Relaxed structures: Ba3Hf2O7

In Ba3Hf2O7, one Ba atom in 6 (9-fold site) was replaced by Ca, Sr or Y. All runs used one cell of 24 atoms, in which the atoms and the lattice relaxed.

Ca substituting for Ba (9-fold site) in Ba3Hf2O7 (I4/mmm), 1 in 6, relaxed in r2SCAN (VASP) (doubtful: the result may have an error that comes from the set-up or the analysis):
24
Lattice="-4.1513 4.1495 -0.0149 -4.1526 -4.1508 -0.0152 2.1151 2.0757 10.7212" pbc="T T T"
O -2.118 1.958 0.013
Ba -4.152 4.148 -0.01
O -6.349 -0.002 1.926
O -4.158 -1.962 2.041
O -4.157 1.968 2.09
Hf -6.214 2.079 2.08
Hf -2.059 2.063 2.107
O -1.887 -0.002 2.335
Ca -3.82 4.136 3.906
Ba -4.157 -0.007 4
O -6.424 1.759 4.104
O -2.228 2.394 4.127
O -4.156 4.103 6.463
O -4.073 0.052 6.57
Ba -6.186 2.075 6.648
Ba -2.055 2.068 6.667
Hf -4.121 -0.01 8.615
Hf 0.026 0.007 8.587
O 0.023 2.071 8.57
O -2.049 4.157 8.603
O -2.043 -0.013 8.666
O -4.106 2.077 8.697
O 0.044 0.109 10.712
Ba -2.065 2.075 10.688

Ca substituting for Ba (9-fold site) in Ba3Hf2O7 (I4/mmm), 1 in 6, relaxed in PBEsol (VASP) (doubtful: the result may have an error that comes from the set-up or the analysis):
24
Lattice="-4.1331 4.1307 -0.0166 -4.1365 -4.1342 -0.0161 2.1106 2.0663 10.6341" pbc="T T T"
Ba -0.004 -0.001 0.006
O -2.123 1.914 0.013
O -6.35 -0.003 1.884
O -4.137 -1.906 1.997
Hf -2.054 -2.061 2.083
O -4.135 1.913 2.078
Hf -2.048 2.05 2.095
O -1.824 -0.003 2.367
Ca -3.798 4.109 3.902
Ba -4.148 -0.015 3.961
O -6.418 1.725 4.083
O -2.206 2.417 4.108
O -4.152 4.057 6.391
O -4.032 0.084 6.496
Ba -6.153 2.067 6.594
Ba -2.055 2.052 6.615
Hf -4.103 -0.013 8.537
Hf 0.027 0.006 8.509
O 0.019 2.062 8.462
O -2.037 4.144 8.508
O -2.033 -0.022 8.605
O -4.081 2.066 8.648
O 0.064 0.142 10.624
Ba -2.059 2.067 10.595

Sr substituting for Ba (9-fold site) in Ba3Hf2O7 (I4/mmm), 1 in 6, relaxed in r2SCAN (VASP):
24
Lattice="-4.1516 4.1516 0 -4.1517 -4.1517 0 2.0758 2.0758 10.801" pbc="T T T"
O -2.076 2.076 0.01
O -4.152 -2.096 2.107
Hf -2.076 -2.076 2.106
O -6.247 0 2.107
O -2.056 0 2.107
O -4.152 2.096 2.107
Hf -2.076 2.076 2.113
Ba -4.152 0 4.04
Sr 0 0 3.959
O -2.076 -2.076 4.166
O -2.076 2.076 4.171
O -4.152 0 6.649
O 0 0 6.581
Ba -2.076 -2.076 6.754
Ba -2.076 2.076 6.756
Hf -4.152 0 8.706
O -2.073 0.001 8.726
Hf 0 0 8.681
O -4.15 2.078 8.726
O -0.001 2.073 8.726
O -2.078 4.15 8.726
O 0 0 10.797
Ba -2.076 2.076 10.793
Ba 2.076 2.076 10.8

Sr substituting for Ba (9-fold site) in Ba3Hf2O7 (I4/mmm), 1 in 6, relaxed in PBEsol (VASP):
24
Lattice="-4.1357 4.1357 0 -4.1358 -4.1358 0 2.0679 2.0679 10.7119" pbc="T T T"
Ba 0 0 0
O -2.068 2.068 0.01
O -4.136 -2.087 2.093
Hf -2.068 -2.068 2.095
O -6.223 0 2.093
O -2.048 0 2.093
O -4.136 2.087 2.093
Hf -2.068 2.068 2.103
Sr 0 0 3.934
Ba -4.136 0 4
O -2.068 -2.068 4.151
O -2.068 2.068 4.157
O 0 0 6.508
O -4.136 0 6.572
Ba -2.068 -2.068 6.703
Ba -2.068 2.068 6.705
Hf -4.136 0 8.626
Hf 0 0 8.6
O -2.066 0.001 8.65
O -4.134 2.07 8.65
O -0.001 2.066 8.65
O -2.07 4.134 8.65
O 0 0 10.707
Ba -2.068 2.068 10.703

Y substituting for Ba (9-fold site) in Ba3Hf2O7 (I4/mmm), 1 in 6, spin-polarized, relaxed in r2SCAN (VASP) (doubtful: the result may have an error that comes from the set-up or the analysis):
24
Lattice="-4.158 4.1358 0.0517 -4.1606 -4.1384 -0.08 2.1162 2.236 10.8076" pbc="T T T"
O -6.151 1.974 0.026
O -2.177 2.128 0.067
O -4.181 -2.356 1.901
Hf -2.099 -2.048 2.032
O -2.355 -0.028 2.007
Hf -2.083 2.071 2.126
O -6.084 -0.033 2.177
O -4.186 2.362 2.369
Y 0.056 0.346 4.019
O -2.502 -2.311 4.078
Ba -4.148 0.157 4.079
O -1.685 1.645 4.137
O 0.022 0.387 6.541
Ba -2.013 -1.87 6.624
O -4.088 0.051 6.641
Ba -2.088 2.24 6.685
Hf 0.04 0.201 8.614
O -4.145 2.255 8.633
Hf -4.137 0.16 8.654
O -2.042 0.21 8.732
O -2.051 4.305 8.7
O 0.05 2.244 8.872
Ba -6.204 2.226 10.742
Ba -2.07 2.213 10.737

Y substituting for Ba (9-fold site) in Ba3Hf2O7 (I4/mmm), 1 in 6, spin-polarized, relaxed in PBEsol (VASP) (doubtful):
24
Lattice="-4.1319 4.1495 0.0104 -4.1386 -4.1562 -0.0222 2.0846 2.1203 10.5356" pbc="T T T"
O -2.255 2.07 0.046
O -4.15 -2.251 1.888
Hf -2.069 -2.045 2.047
O -2.233 0.006 2.04
O -6.1 0.005 2.071
Hf -2.098 2.097 2.093
O -4.152 2.382 2.52
Ba -4.155 -0.045 3.947
Y 0.029 0.339 3.876
O -2.525 -2.306 4.069
O -1.615 1.774 4.088
O -0.058 0.025 6.238
O -4.017 0.099 6.432
Ba -2.055 -2.021 6.554
Ba -2.063 2.094 6.564
Hf 0.018 0.038 8.404
O -2.062 4.187 8.381
Hf -4.138 0.041 8.452
O -4.136 2.125 8.497
O 0.016 2.114 8.454
O -2.053 0.048 8.594
Ba -2.064 -2.023 10.478
Ba -2.061 2.082 10.473
O -3.96 4.197 10.533
